Relaxed structures: Hg3ZnTe4

In Hg3ZnTe4, one Te atom in 16 was replaced by Sb, I or Bi. All runs used one cell of 32 atoms, in which the atoms and the lattice relaxed.

Sb substituting for Te in Hg3ZnTe4 (P-43m), 1 in 16, relaxed in PBEsol (VASP):
{"group": "R3m", "cell": {"a": 18.09, "c": 11.071}, "sites": [["Hg", "9b", 0.0787, 0.1574, 0.6686], ["Hg", "9b", 0.1669, 0.0834, 0.3352], ["Hg", "18c", 0.0002, 0.2498, 0.9967], ["Sb", "3a", 0, 0, 0.7692], ["Te", "9b", 0.0007, 0.5004, 0.7611], ["Te", "9b", 0.0871, 0.1742, 0.4143], ["Te", "9b", 0.1603, 0.0802, 0.0812], ["Te", "18c", 0.0866, 0.4138, 0.4102], ["Zn", "3a", 0, 0, 0.0043], ["Zn", "9b", 0.1668, 0.3336, 0.3346]]}

I substituting for Te in Hg3ZnTe4 (P-43m), 1 in 16, relaxed in PBEsol (VASP):
{"group": "R3m", "cell": {"a": 18.152, "c": 11.242}, "sites": [["Hg", "9b", 0.0932, 0.1863, 0.6568], ["Hg", "9b", 0.1682, 0.0841, 0.3305], ["Hg", "18c", 0.0008, 0.2508, 0.002], ["I", "3a", 0, 0, 0.7653], ["Te", "9b", 0.0867, 0.1735, 0.4093], ["Te", "9b", 0.1602, 0.0801, 0.0801], ["Te", "9b", 0.167, 0.3339, 0.0959], ["Te", "18c", 0.087, 0.4114, 0.417], ["Zn", "3a", 0, 0, 0.0091], ["Zn", "9b", 0.0001, 0.5001, 0.998]]}

Bi substituting for Te in Hg3ZnTe4 (P-43m), 1 in 16, relaxed in PBEsol (VASP):
{"group": "R3m", "cell": {"a": 18.118, "c": 11.109}, "sites": [["Bi", "3a", 0, 0, 0.7735], ["Hg", "9b", 0.0802, 0.1603, 0.6651], ["Hg", "9b", 0.1678, 0.0839, 0.3351], ["Hg", "18c", 0.0007, 0.2504, 0.9963], ["Te", "9b", 0.0009, 0.5005, 0.7615], ["Te", "9b", 0.087, 0.174, 0.4121], ["Te", "9b", 0.1617, 0.0809, 0.0817], ["Te", "18c", 0.0864, 0.4133, 0.4105], ["Zn", "3a", 0, 0, 0.0158], ["Zn", "9b", 0.1668, 0.3336, 0.3343]]}
